Relaxed structures: BaSrTi2O6

The amount of Cl in BaSrTi2O6 was varied, by putting it in place of one O atom (6-fold site) in cells of 20 and 10 atoms. In each cell the atoms and the lattice relaxed.

Cl substituting for O (6-fold site) in BaSrTi2O6 (R3m), 8.33% Cl, relaxed in PBE (VASP):
20
Lattice="2.8165 4.8783 0 2.9896 -4.9782 0.1346 -0.1634 -3.1579 -9.4131" pbc="T T T"
O 4.09 -5.613 -9.175
Ti 2.435 -1.406 -8.252
Sr 2.564 -4.733 -7.229
O 1.367 -2.415 -6.976
O 2.775 0.024 -6.976
Cl 4.282 -2.472 -6.89
Ti 3.013 1.512 -5.582
O 1.634 -4.196 -4.683
O 0.1 -1.734 -4.507
Ba 2.872 -1.658 -4.45
O 1.551 0.78 -4.507
Ti 3.015 -4.993 -3.374
O 1.415 -0.817 -2.252
O 2.895 -3.296 -2.217
O 4.302 -0.86 -2.217
Sr 2.812 1.629 -2.22
Ti 2.791 -1.612 -1.127
Ba 5.737 -0.06 -0.012
O 2.782 0.037 0.047
O 4.175 2.45 0.047

Cl substituting for O (6-fold site) in BaSrTi2O6 (R3m), 16.7% Cl, relaxed in PBE (VASP):
10
Lattice="2.8238 4.891 0 3.1689 -5.0902 0.23 -3.1281 -1.4547 -4.9092" pbc="T T T"
O -1.683 0.972 -4.842
O -0.081 -1.596 -4.68
O 1.342 0.868 -4.68
Ti -0.305 0.176 -3.717
Sr 2.528 1.801 -2.557
O -0.068 1.683 -2.379
O 1.333 4.109 -2.379
Cl 1.497 -0.864 -2.245
Ti 3.214 -1.855 -0.845
Ba 5.914 -0.154 0.207
